Relaxed structures: NbSe2

In NbSe2, one Nb atom in 12 (site 2 of 2) was replaced by Ca, Co or Cu. All runs used one cell of 36 atoms, in which the atoms and the lattice relaxed.

Ca substituting for Nb (site 2 of 2) in NbSe2 (P63/mmc), 1 in 12, relaxed in r2SCAN+rVV10:
{"group": "P-62m", "cell": {"a": 6.123, "c": 25.016}, "sites": [["Ca", "1b", 0, 0, 0.5], ["Nb", "1a", 0, 0, 0], ["Nb", "2c", "1/3", "2/3", 0], ["Nb", "2d", "1/3", "2/3", 0.5], ["Nb", "2e", 0, 0, 0.2483], ["Nb", "4h", "1/3", "2/3", 0.2489], ["Se", "6i", 0, 0.3327, 0.3137], ["Se", "6i", 0, 0.3333, 0.0654], ["Se", "6i", 0, 0.6299, 0.4322], ["Se", "6i", 0, 0.6663, 0.1837]]}

Ca substituting for Nb (site 2 of 2) in NbSe2 (P63/mmc), 1 in 12, relaxed in rVV10:
{"group": "P-62m", "cell": {"a": 6.192, "c": 25.072}, "sites": [["Ca", "1b", 0, 0, 0.5], ["Nb", "1a", 0, 0, 0], ["Nb", "2c", "1/3", "2/3", 0], ["Nb", "2d", "1/3", "2/3", 0.5], ["Nb", "2e", 0, 0, 0.2488], ["Nb", "4h", "1/3", "2/3", 0.2493], ["Se", "6i", 0, 0.3328, 0.3153], ["Se", "6i", 0, 0.3333, 0.0665], ["Se", "6i", 0, 0.6321, 0.4313], ["Se", "6i", 0, 0.6664, 0.1829]]}

Co substituting for Nb (site 2 of 2) in NbSe2 (P63/mmc), 1 in 12, spin-polarized, relaxed in r2SCAN+rVV10:
{"group": "P-62m", "cell": {"a": 6.003, "c": 25.27}, "sites": [["Co", "1b", 0, 0, 0.5], ["Nb", "1a", 0, 0, 0], ["Nb", "2c", "1/3", "2/3", 0], ["Nb", "2d", "1/3", "2/3", 0.5], ["Nb", "2e", 0, 0, 0.2514], ["Nb", "4h", "1/3", "2/3", 0.2509], ["Se", "6i", 0, 0.3333, 0.066], ["Se", "6i", 0, 0.3344, 0.3167], ["Se", "6i", 0, 0.6672, 0.1855], ["Se", "6i", 0, 0.6738, 0.4362]]}

Co substituting for Nb (site 2 of 2) in NbSe2 (P63/mmc), 1 in 12, spin-polarized, relaxed in rVV10:
{"group": "P-62m", "cell": {"a": 6.057, "c": 25.289}, "sites": [["Co", "1b", 0, 0, 0.5], ["Nb", "1a", 0, 0, 0], ["Nb", "2c", "1/3", "2/3", 0], ["Nb", "2d", "1/3", "2/3", 0.5], ["Nb", "2e", 0, 0, 0.2504], ["Nb", "4h", "1/3", "2/3", 0.2497], ["Se", "6i", 0, 0.3333, 0.0669], ["Se", "6i", 0, 0.335, 0.3171], ["Se", "6i", 0, 0.6675, 0.1829], ["Se", "6i", 0, 0.6789, 0.4356]]}

Cu substituting for Nb (site 2 of 2) in NbSe2 (P63/mmc), 1 in 12, relaxed in r2SCAN+rVV10:
{"group": "P-62m", "cell": {"a": 6.029, "c": 25.035}, "sites": [["Cu", "1b", 0, 0, 0.5], ["Nb", "1a", 0, 0, 0], ["Nb", "2c", "1/3", "2/3", 0], ["Nb", "2d", "1/3", "2/3", 0.5], ["Nb", "2e", 0, 0, 0.251], ["Nb", "4h", "1/3", "2/3", 0.2504], ["Se", "6i", 0, 0.3333, 0.0661], ["Se", "6i", 0, 0.3347, 0.3166], ["Se", "6i", 0, 0.6581, 0.4342], ["Se", "6i", 0, 0.6673, 0.1847]]}

Cu substituting for Nb (site 2 of 2) in NbSe2 (P63/mmc), 1 in 12, relaxed in rVV10:
{"group": "P-62m", "cell": {"a": 6.095, "c": 25.205}, "sites": [["Cu", "1b", 0, 0, 0.5], ["Nb", "1a", 0, 0, 0], ["Nb", "2c", "1/3", "2/3", 0], ["Nb", "2d", "1/3", "2/3", 0.5], ["Nb", "2e", 0, 0, 0.2508], ["Nb", "4h", "1/3", "2/3", 0.2501], ["Se", "6i", 0, 0.3333, 0.0669], ["Se", "6i", 0, 0.3349, 0.3173], ["Se", "6i", 0, 0.6582, 0.4333], ["Se", "6i", 0, 0.6673, 0.1835]]}
